Relaxed structures: CaPd2Ag4

In CaPd2Ag4, every Ca atom was replaced by Y or Ba. Each began in the structure of CaPd2Ag4, and the atoms and the lattice relaxed within its symmetry.

CaPd2Ag4 (I4/mmm), relaxed in SOGGA (VASP):
{"group": "I4/mmm", "cell": {"a": 6.824, "c": 5.328}, "sites": [["Ag", "8h", 0.199, 0.199, 0.5], ["Ca", "2a", 0, 0, 0], ["Pd", "4d", 0, 0.5, 0.25]]}

CaPd2Ag4 (I4/mmm), relaxed in r2SCAN+SOC (our DFT code):
{"group": "I4/mmm", "cell": {"a": 6.915, "c": 5.411}, "sites": [["Ag", "8h", 0.1989, 0.1989, 0.5], ["Ca", "2a", 0, 0, 0], ["Pd", "4d", 0, 0.5, 0.25]]}

CaPd2Ag4 (I4/mmm), relaxed in HSE06 (our DFT code):
{"group": "I4/mmm", "cell": {"a": 6.964, "c": 5.46}, "sites": [["Ag", "8h", 0.1989, 0.1989, 0.5], ["Ca", "2a", 0, 0, 0], ["Pd", "4d", 0, 0.5, 0.25]]}

YPd2Ag4 (I4/mmm), unstable to distortion according to a learned potential, relaxed in PBEsol (our DFT code):
{"group": "I4/mmm", "cell": {"a": 6.83, "c": 5.328}, "sites": [["Ag", "8h", 0.1978, 0.1978, 0.5], ["Pd", "4d", 0, 0.5, 0.25], ["Y", "2a", 0, 0, 0]]}

BaPd2Ag4 (I4/mmm), relaxed in SOGGA (VASP):
{"group": "I4/mmm", "cell": {"a": 6.973, "c": 5.445}, "sites": [["Ag", "8h", 0.1963, 0.1963, 0.5], ["Ba", "2a", 0, 0, 0], ["Pd", "4d", 0, 0.5, 0.25]]}

BaPd2Ag4 (I4/mmm), relaxed in r2SCAN+SOC (our DFT code):
{"group": "I4/mmm", "cell": {"a": 7.103, "c": 5.549}, "sites": [["Ag", "8h", 0.1952, 0.1952, 0.5], ["Ba", "2a", 0, 0, 0], ["Pd", "4d", 0, 0.5, 0.25]]}

BaPd2Ag4 (I4/mmm), relaxed in HSE06 (our DFT code):
{"group": "I4/mmm", "cell": {"a": 7.146, "c": 5.604}, "sites": [["Ag", "8h", 0.1953, 0.1953, 0.5], ["Ba", "2a", 0, 0, 0], ["Pd", "4d", 0, 0.5, 0.25]]}
